Monoclinic Mg3HgO4 from first principles

Mg3HgO4 was built from Mg3ZnO4 (Cm; itself made from MgO by substitution) by replacing Zn by Hg.

How was it computed?
VASP relaxed the cell in PBEsol, with PBE PAW potentials (O, Mg, Hg), a 520 eV cutoff, Gaussian smearing of 0.1 eV. That geometry also served for the hybrid HSE06@PBE (GPAW). A copy was also relaxed with the machine-learned potential MACE-MPA-0.

Computing times, on virtual CPUs of a shared server
Method | k-points | One run
PBEsol (VASP) | 9×9×3 | not given
r2SCAN (VASP) | 9×9×3 | not given
HSE06@PBE (GPAW) | 5×5×2 | 40 min on 8 CPUs
MACE-MPA-0 | n/a | under 1 s on 1 CPU
One run is the wall time to compute the 16-atom cell from scratch, at fixed geometry with those k-points, plus any analysis of its bands, orbitals and charges, which differs between methods.

The cell's proportions changed by 35% as it relaxed. Spin-orbit coupling is left out of the properties listed below, though the crystal holds Hg.

What does the calculation predict?
Property | PBEsol | HSE06@PBE | MACE-MPA-0
Band gap (eV) | 0.58 | 1.91 | n/a
Formation energy (eV/atom) | −2.059 | n/a | −2.119
Volume per atom (Å³) | 13.14 | n/a | 13.52
Bulk modulus (GPa) | n/a | n/a | 94

In PBEsol the gap is nearly direct; the valence edge is mainly O p.

What is known of its stability?
At 0 K, MACE-MPA-0 finds no imaginary vibration in a supercell of 64 atoms.

Where are the atoms?
data_Mg3HgO4
_symmetry_space_group_name_H-M 'Cm'
_symmetry_Int_Tables_number 8
_cell_length_a 12.249
_cell_length_b 3.316
_cell_length_c 11.651
_cell_angle_alpha 90
_cell_angle_beta 117.33
_cell_angle_gamma 90
loop_
_atom_site_label
_atom_site_fract_x
_atom_site_fract_y
_atom_site_fract_z
O1 0.3624 0 0.0181
O2 0.5698 0 0.9513
O3 0.8754 0 0.276
O4 0.0904 0 0.2312
O5 0.3419 0 0.5051
O6 0.6013 0 0.4695
O7 0.8324 0 0.7507
O8 0.0751 0 0.6819
Mg1 0.9141 0 0.127
Mg2 0.4167 0 0.3825
Mg3 0.1562 0 0.4171
Mg4 0.8918 0 0.6131
Mg5 0.6477 0 0.6533
Mg6 0.3918 0 0.8613
Hg1 0.1608 0 0.8966
Hg2 0.6722 0 0.1653